Crystal record: BaPtRuGe2 (I-4m2)

BaPtRuGe2 was modelled from BaNiRuGe2 (I-4m2) by replacing Ni by Pt.

The geometry is from r2SCAN (VASP, 520 eV cutoff) under symmetry constraints. Single-point runs followed with TM (VASP). Values from PBEsol (GPAW) and the machine-learned potential SevenNet-0 follow a separate relaxation.

Computing times, on virtual CPUs of a shared Intel Xeon server
Method | k-points | One run
r2SCAN (VASP) | 10×10×10 | not given
r2SCAN (GPAW) | 10×10×10 | 3.8 min on 8 CPUs
PBEsol (GPAW) | 10×10×10 | 4.5 min on 2 CPUs
TM (VASP) | 10×10×10 | not given
SevenNet-0 | n/a | under 1 s on 1 CPU
One run is the wall time to compute the 5-atom cell from scratch, at fixed geometry with those k-points, plus any analysis of its bands, orbitals and charges, which differs between methods.

TM is Tao and Mo's meta-GGA, which comes from an expansion of the density matrix. The density of states is a broadened average over interpolated bands, and can be 20% or more from the value at the Fermi level itself.

Formation energy (eV/atom): r2SCAN gives −0.711, PBEsol gives −0.630, SevenNet-0 gives −0.652
Volume per atom (Å³): r2SCAN gives 21.63, PBEsol gives 20.83, SevenNet-0 gives 21.94
Density of states within 0.4 eV of E_F (states/eV per atom): r2SCAN gives 0.30, PBEsol gives 0.36, TM gives 0.35

It has no band gap in r2SCAN.

At 0 K, SevenNet-0 finds a vibration that is very soft or unstable.

The crystal is tetragonal, I-4m2 (No. 119), with a = 4.201 Å, c = 12.260 Å. Its sites are Pt 2d (1/2, 0, 1/4); Ge 4e (0, 0, 0.3545); Ru 2c (0, 1/2, 1/4); Ba 2a (0, 0, 0).